Computed properties of HfZrTiSe6 (R3)

The starting structure is that of HfSe2 (P-3m1), with 1/3 of the Hf replaced by Zr and 1/3 of the Hf replaced by Ti in one ordered arrangement.

Method
Structure relaxed by PBE+D3(BJ) in the program VASP.

Computing times, on virtual CPUs of a shared server
Method | k-points | One run
PBE+D3(BJ) (VASP) | 7×7×7 | 5 min on 2 CPUs
One run is the wall time to compute the 9-atom cell from scratch, at fixed geometry with those k-points, plus any analysis of its bands, orbitals and charges, which differs between methods.

The density of states is a broadened average over interpolated bands, and can be 20% or more from the value at the Fermi level itself. The orbitals' densities at the program's own Fermi level add up to more than the PBE+D3(BJ) density of states. Two such values in three are over 10% too low, and some by half.

Structure
The crystal is trigonal (R3). Its primitive cell in POSCAR format:
HfZrTiSe6
1.0
3.1617 1.8254 5.9841
-3.1617 1.8254 5.9841
0 -3.6509 5.9841
Ti Se Zr Hf
1 6 1 1
Direct
0.6667 0.6667 0.6667
0.5811 0.2551 0.9
0.0756 0.4306 0.7575
0.2551 0.9 0.5811
0.7575 0.0756 0.4306
0.9 0.5811 0.2551
0.4306 0.7575 0.0756
0.3334 0.3334 0.3334
0.9999 0.9999 0.9999

Properties
Formation energy (eV/atom): PBE+D3(BJ) gives −1.250
Volume per atom (Å³): PBE+D3(BJ) gives 23.03
Density of states at E_F (states/eV per atom): PBE+D3(BJ) gives 0.15

It has no band gap in PBE+D3(BJ), and the states at the Fermi level are mainly Se p and Ti d.